Relaxed structures: HfTi3O8

In HfTi3O8, every Ti atom was replaced by Ge, Zr or Sn. Each began in the structure of HfTi3O8, and the atoms and the lattice relaxed within its symmetry.

HfTi3O8 (Pm), relaxed in PBEsol (our DFT code):
{"group": "Pm", "cell": {"a": 6.031, "b": 3.788, "c": 9.144, "beta": 90.78}, "sites": [["Hf", "1a", 0.9936, 0, 0.6364], ["O", "1a", 0.0342, 0, 0.4068], ["O", "1a", 0.2698, 0, 0.7435], ["O", "1a", 0.5164, 0, 0.0898], ["O", "1a", 0.7531, 0, 0.7793], ["O", "1b", 0.2522, 0.5, 0.2403], ["O", "1b", 0.4745, 0.5, 0.9242], ["O", "1b", 0.7573, 0.5, 0.2476], ["O", "1b", 0.9447, 0.5, 0.5686], ["Ti", "1a", 0.4991, 0, 0.874], ["Ti", "1b", 0.0049, 0.5, 0.3535], ["Ti", "1b", 0.5005, 0.5, 0.1361]]}

HfTi3O8 (Pm), relaxed in MS0 (VASP):
{"group": "Pm", "cell": {"a": 6.106, "b": 3.821, "c": 9.09, "beta": 90.49}, "sites": [["Hf", "1a", 0.9918, 0, 0.6372], ["O", "1a", 0.0235, 0, 0.4057], ["O", "1a", 0.2558, 0, 0.7527], ["O", "1a", 0.512, 0, 0.0896], ["O", "1a", 0.7413, 0, 0.7677], ["O", "1b", 0.2589, 0.5, 0.2457], ["O", "1b", 0.4833, 0.5, 0.923], ["O", "1b", 0.7611, 0.5, 0.2446], ["O", "1b", 0.9648, 0.5, 0.5704], ["Ti", "1a", 0.495, 0, 0.8729], ["Ti", "1b", 0.0075, 0.5, 0.3533], ["Ti", "1b", 0.5051, 0.5, 0.1372]]}

HfGe3O8 (Pm), relaxed in PBEsol (our DFT code):
{"group": "Pm", "cell": {"a": 5.229, "b": 3.783, "c": 8.424, "beta": 90.42}, "sites": [["Ge", "1a", 0.5855, 0, 0.1148], ["Ge", "1b", 0.4202, 0.5, 0.8639], ["Ge", "1b", 0.9185, 0.5, 0.6525], ["Hf", "1a", 0.0802, 0, 0.3652], ["O", "1a", 0.4347, 0, 0.3016], ["O", "1a", 0.4708, 0, 0.9088], ["O", "1a", 0.9112, 0, 0.16], ["O", "1a", 0.9703, 0, 0.6078], ["O", "1b", 0.0046, 0.5, 0.4368], ["O", "1b", 0.088, 0.5, 0.8354], ["O", "1b", 0.5322, 0.5, 0.0719], ["O", "1b", 0.5838, 0.5, 0.6814]]}

HfGe3O8 (Pm), relaxed in r2SCAN (our DFT code):
{"group": "Pm", "cell": {"a": 5.003, "b": 3.761, "c": 8.389, "beta": 90.8}, "sites": [["Ge", "1a", 0.6002, 0, 0.1134], ["Ge", "1b", 0.4071, 0.5, 0.867], ["Ge", "1b", 0.9036, 0.5, 0.6493], ["Hf", "1a", 0.0936, 0, 0.3671], ["O", "1a", 0.4682, 0, 0.3081], ["O", "1a", 0.4697, 0, 0.9092], ["O", "1a", 0.942, 0, 0.1519], ["O", "1a", 0.9643, 0, 0.6086], ["O", "1b", 0.0006, 0.5, 0.4351], ["O", "1b", 0.0618, 0.5, 0.839], ["O", "1b", 0.533, 0.5, 0.0738], ["O", "1b", 0.5559, 0.5, 0.6775]]}

HfZr3O8 (Pmm2), relaxed in PBEsol (our DFT code):
{"group": "Pmm2", "cell": {"a": 3.998, "b": 6.473, "c": 9.67}, "sites": [["Hf", "1a", 0, 0, 0.3621], ["O", "1a", 0, 0, 0.5795], ["O", "1b", 0, 0.5, 0.9191], ["O", "1c", 0.5, 0, 0.4168], ["O", "1d", 0.5, 0.5, 0.0818], ["O", "2g", 0, 0.2494, 0.251], ["O", "2h", 0.5, 0.2497, 0.7497], ["Zr", "1b", 0, 0.5, 0.1396], ["Zr", "1c", 0.5, 0, 0.6375], ["Zr", "1d", 0.5, 0.5, 0.862]]}

HfZr3O8 (started in Pmm2), relaxed in r2SCAN (our DFT code):
{"group": "Pm", "cell": {"a": 6.489, "b": 4.011, "c": 9.704, "beta": 90.0}, "sites": [["Hf", "1a", 0.0001, 0, 0.638], ["O", "1a", 0.2494, 0, 0.7487], ["O", "1a", 0.4997, 0, 0.0807], ["O", "1a", 0.751, 0, 0.7487], ["O", "1a", 0.9998, 0, 0.4209], ["O", "1b", 0.0002, 0.5, 0.5835], ["O", "1b", 0.2495, 0.5, 0.2504], ["O", "1b", 0.5003, 0.5, 0.9181], ["O", "1b", 0.7501, 0.5, 0.2504], ["Zr", "1a", 0.5001, 0, 0.86], ["Zr", "1b", 0.4999, 0.5, 0.1381], ["Zr", "1b", 0.9999, 0.5, 0.3626]]}

HfZr3O8 (started in Pmm2), relaxed in MS0 (VASP):
{"group": "Pm", "cell": {"a": 6.464, "b": 3.997, "c": 9.715, "beta": 90.01}, "sites": [["Hf", "1a", 0.0001, 0, 0.362], ["O", "1a", 0.249, 0, 0.2522], ["O", "1a", 0.5, 0, 0.9202], ["O", "1a", 0.7512, 0, 0.2521], ["O", "1a", 0.9998, 0, 0.5775], ["O", "1b", 0.0001, 0.5, 0.4162], ["O", "1b", 0.2497, 0.5, 0.7492], ["O", "1b", 0.5, 0.5, 0.0816], ["O", "1b", 0.7502, 0.5, 0.7492], ["Zr", "1a", 0.5, 0, 0.1411], ["Zr", "1b", 0.5, 0.5, 0.8615], ["Zr", "1b", 0.9999, 0.5, 0.6371]]}

HfSn3O8 (Pm), relaxed in PBEsol (our DFT code):
{"group": "Pm", "cell": {"a": 3.981, "b": 3.981, "c": 10.475, "beta": 90.14}, "sites": [["Hf", "1a", 0.0015, 0, 0.375], ["O", "1a", 0.5007, 0, 0.9223], ["O", "1a", 0.501, 0, 0.3224], ["O", "1a", 0.9988, 0, 0.5782], ["O", "1a", 0.9993, 0, 0.1718], ["O", "1b", 0.0006, 0.5, 0.8278], ["O", "1b", 0.0014, 0.5, 0.4274], ["O", "1b", 0.4991, 0.5, 0.0748], ["O", "1b", 0.4992, 0.5, 0.6753], ["Sn", "1a", 0.4987, 0, 0.1216], ["Sn", "1b", 0.501, 0.5, 0.8751], ["Sn", "1b", 0.9987, 0.5, 0.6284]]}

HfSn3O8 (Pm), relaxed in r2SCAN (our DFT code):
{"group": "Pm", "cell": {"a": 3.979, "b": 3.979, "c": 10.414, "beta": 90.02}, "sites": [["Hf", "1a", 0.9992, 0, 0.625], ["O", "1a", 0.0004, 0, 0.4198], ["O", "1a", 0.4996, 0, 0.6775], ["O", "1a", 0.5, 0, 0.0789], ["O", "1a", 0.9998, 0, 0.8302], ["O", "1b", 0.0004, 0.5, 0.1711], ["O", "1b", 0.5002, 0.5, 0.9246], ["O", "1b", 0.5003, 0.5, 0.3254], ["O", "1b", 0.9993, 0.5, 0.5725], ["Sn", "1a", 0.5001, 0, 0.8788], ["Sn", "1b", 0.0004, 0.5, 0.3711], ["Sn", "1b", 0.5003, 0.5, 0.125]]}

HfSn3O8 (Pm), relaxed in MS0 (VASP):
{"group": "Pm", "cell": {"a": 3.98, "b": 3.976, "c": 10.431, "beta": 90.0}, "sites": [["Hf", "1a", 0.9931, 0, 0.6251], ["O", "1a", 0.0065, 0, 0.4221], ["O", "1a", 0.4936, 0, 0.6756], ["O", "1a", 0.5047, 0, 0.0772], ["O", "1a", 0.9933, 0, 0.828], ["O", "1b", 0.0067, 0.5, 0.1726], ["O", "1b", 0.4939, 0.5, 0.924], ["O", "1b", 0.507, 0.5, 0.3261], ["O", "1b", 0.9935, 0.5, 0.5743], ["Sn", "1a", 0.4926, 0, 0.8767], ["Sn", "1b", 0.0076, 0.5, 0.3731], ["Sn", "1b", 0.5075, 0.5, 0.1251]]}

HfSn3O8 (Pm), held on the lattice of HfTi3O8, relaxed in PBEsol (our DFT code):
{"group": "Pm", "cell": {"a": 6.031, "b": 3.788, "c": 9.144, "beta": 90.78}, "sites": [["Hf", "1a", 0.0524, 0, 0.6401], ["O", "1a", 0.0303, 0, 0.4047], ["O", "1a", 0.3597, 0, 0.694], ["O", "1a", 0.5435, 0, 0.0943], ["O", "1a", 0.8642, 0, 0.811], ["O", "1b", 0.1261, 0.5, 0.1685], ["O", "1b", 0.4696, 0.5, 0.92], ["O", "1b", 0.6257, 0.5, 0.3287], ["O", "1b", 0.9777, 0.5, 0.577], ["Sn", "1a", 0.5564, 0, 0.8652], ["Sn", "1b", 0.4462, 0.5, 0.1486], ["Sn", "1b", 0.9481, 0.5, 0.3478]]}

HfSn3O8 (Pm), held on the lattice of HfTi3O8, relaxed in r2SCAN (our DFT code):
{"group": "Pm", "cell": {"a": 6.035, "b": 3.798, "c": 9.162, "beta": 90.87}, "sites": [["Hf", "1a", 0.0508, 0, 0.6403], ["O", "1a", 0.0277, 0, 0.4045], ["O", "1a", 0.3572, 0, 0.6964], ["O", "1a", 0.5338, 0, 0.0933], ["O", "1a", 0.8625, 0, 0.8109], ["O", "1b", 0.1289, 0.5, 0.1716], ["O", "1b", 0.4784, 0.5, 0.9199], ["O", "1b", 0.6299, 0.5, 0.3244], ["O", "1b", 0.9778, 0.5, 0.577], ["Sn", "1a", 0.556, 0, 0.8656], ["Sn", "1b", 0.4468, 0.5, 0.1473], ["Sn", "1b", 0.9501, 0.5, 0.3488]]}

HfSn3O8 (Pm), held on the lattice of HfTi3O8, relaxed in MS0 (VASP):
{"group": "Pm", "cell": {"a": 6.106, "b": 3.821, "c": 9.09, "beta": 90.49}, "sites": [["Hf", "1a", 0.0542, 0, 0.639], ["O", "1a", 0.0186, 0, 0.4035], ["O", "1a", 0.3537, 0, 0.6982], ["O", "1a", 0.5278, 0, 0.0951], ["O", "1a", 0.8604, 0, 0.8057], ["O", "1b", 0.1276, 0.5, 0.1695], ["O", "1b", 0.4887, 0.5, 0.9212], ["O", "1b", 0.6276, 0.5, 0.328], ["O", "1b", 0.9932, 0.5, 0.5762], ["Sn", "1a", 0.5566, 0, 0.8656], ["Sn", "1b", 0.445, 0.5, 0.1495], ["Sn", "1b", 0.9466, 0.5, 0.3484]]}
